Relaxed structures: IrMn

In IrMn, one Mn atom in 16 was replaced by Ti or Co. All runs used one cell of 32 atoms, in which the atoms and the lattice relaxed.

Ti substituting for Mn in IrMn (P4/mmm), 1 in 16, spin-polarized, relaxed in PBE (Quantum ESPRESSO):
{"group": "I4/mmm", "cell": {"a": 7.713, "c": 14.437}, "sites": [["Ir", "16n", 0, 0.2492, 0.3753], ["Ir", "16n", 0, 0.2519, 0.1248], ["Mn", "2b", 0, 0, 0.5], ["Mn", "4c", 0, 0.5, 0], ["Mn", "4d", 0, 0.5, 0.25], ["Mn", "4e", 0, 0, 0.2482], ["Mn", "8f", 0.25, 0.25, 0.25], ["Mn", "8h", 0.2427, 0.2427, 0.5], ["Ti", "2a", 0, 0, 0]]}

Co substituting for Mn in IrMn (P4/mmm), 1 in 16, spin-polarized, relaxed in PBE (Quantum ESPRESSO):
{"group": "I4/mmm", "cell": {"a": 7.659, "c": 14.437}, "sites": [["Co", "2a", 0, 0, 0], ["Ir", "16n", 0, 0.2497, 0.3755], ["Ir", "16n", 0, 0.2505, 0.1248], ["Mn", "2b", 0, 0, 0.5], ["Mn", "4c", 0, 0.5, 0], ["Mn", "4d", 0, 0.5, 0.25], ["Mn", "4e", 0, 0, 0.2499], ["Mn", "8f", 0.25, 0.25, 0.25], ["Mn", "8h", 0.2489, 0.2489, 0]]}
